Relaxed structures: ZrTiO4

Biaxial strain was applied to ZrTiO4 in the (001) plane. Positive strain is tensile. Indices refer to the conventional cell of the ordered crystal (Cmmm). On the tetragonal axes of the simpler crystal in which Ti and Zr aren't told apart, (001) is of the type {001}. The atoms and the rest of the lattice relaxed, so that the only stress is the imposed one.

ZrTiO4 (Cmmm), +1.2% biaxial strain in the (001) plane, relaxed in LDA (VASP):
{"group": "Cmmm", "cell": {"a": 6.672, "b": 6.734, "c": 3.065}, "sites": [["O", "4g", 0.2065, 0, 0], ["O", "4j", 0, 0.3141, 0.5], ["Ti", "2b", 0, 0.5, 0], ["Zr", "2d", 0, 0, 0.5]]}

ZrTiO4 (Cmmm), +2.4% biaxial strain in the (001) plane, relaxed in LDA (VASP):
{"group": "Cmmm", "cell": {"a": 6.751, "b": 6.814, "c": 3.043}, "sites": [["O", "4g", 0.2062, 0, 0], ["O", "4j", 0, 0.3144, 0.5], ["Ti", "2b", 0, 0.5, 0], ["Zr", "2d", 0, 0, 0.5]]}

ZrTiO4 (Cmmm), +3.6% biaxial strain in the (001) plane, relaxed in LDA (VASP):
{"group": "Cmmm", "cell": {"a": 6.83, "b": 6.893, "c": 3.023}, "sites": [["O", "4g", 0.2057, 0, 0], ["O", "4j", 0, 0.3151, 0.5], ["Ti", "2b", 0, 0.5, 0], ["Zr", "2d", 0, 0, 0.5]]}

ZrTiO4 (Cmmm), +3.6% biaxial strain in the (001) plane, other dimensions held, relaxed in LDA (VASP):
{"group": "Cmmm", "cell": {"a": 6.83, "b": 6.893, "c": 3.089}, "sites": [["O", "4g", 0.2042, 0, 0], ["O", "4j", 0, 0.316, 0.5], ["Ti", "2b", 0, 0.5, 0], ["Zr", "2d", 0, 0, 0.5]]}
